Relaxed structures: La2NiO4

Biaxial strain was applied to La2NiO4 in the (110) plane. Positive strain is tensile. The atoms and the rest of the lattice relaxed, so that the only stress is the imposed one.

La2NiO4 (Fmmm), spin-polarized, unstable to distortion according to a learned potential, relaxed in PBEsol (VASP):
{"group": "Fmmm", "cell": {"a": 5.408, "b": 5.412, "c": 12.414}, "sites": [["La", "8i", 0, 0, 0.3642], ["Ni", "4a", 0, 0, 0], ["O", "8e", 0.25, 0.25, 0], ["O", "8i", 0, 0, 0.1765]]}

La2NiO4 (Fmmm), -2.4% biaxial strain in the (110) plane, spin-polarized, relaxed in PBEsol (VASP):
{"group": "Fmmm", "cell": {"a": 5.282, "b": 5.565, "c": 12.116}, "sites": [["La", "8i", 0, 0, 0.3643], ["Ni", "4a", 0, 0, 0], ["O", "8e", 0.25, 0.25, 0], ["O", "8i", 0, 0, 0.1756]]}

La2NiO4 (Fmmm), -1.2% biaxial strain in the (110) plane, spin-polarized, relaxed in PBEsol (VASP):
{"group": "Fmmm", "cell": {"a": 5.347, "b": 5.484, "c": 12.265}, "sites": [["La", "8i", 0, 0, 0.3642], ["Ni", "4a", 0, 0, 0], ["O", "8e", 0.25, 0.25, 0], ["O", "8i", 0, 0, 0.176]]}

La2NiO4 (Fmmm), +1.2% biaxial strain in the (110) plane, spin-polarized, relaxed in PBEsol (VASP):
{"group": "Fmmm", "cell": {"a": 5.338, "b": 5.477, "c": 12.563}, "sites": [["La", "8i", 0, 0, 0.3642], ["Ni", "4a", 0, 0, 0], ["O", "8e", 0.25, 0.25, 0], ["O", "8i", 0, 0, 0.1769]]}

La2NiO4 (Fmmm), +2.4% biaxial strain in the (110) plane, spin-polarized, relaxed in PBEsol (VASP):
{"group": "Fmmm", "cell": {"a": 5.271, "b": 5.542, "c": 12.712}, "sites": [["La", "8i", 0, 0, 0.3643], ["Ni", "4a", 0, 0, 0], ["O", "8e", 0.25, 0.25, 0], ["O", "8i", 0, 0, 0.1772]]}

La2NiO4 (Fmmm), +2.4% biaxial strain in the (110) plane, other dimensions held, spin-polarized, relaxed in PBEsol (VASP):
{"group": "Fmmm", "cell": {"a": 5.408, "b": 5.542, "c": 12.712}, "sites": [["La", "8i", 0, 0, 0.3644], ["Ni", "4a", 0, 0, 0], ["O", "8e", 0.25, 0.25, 0], ["O", "8i", 0, 0, 0.1777]]}
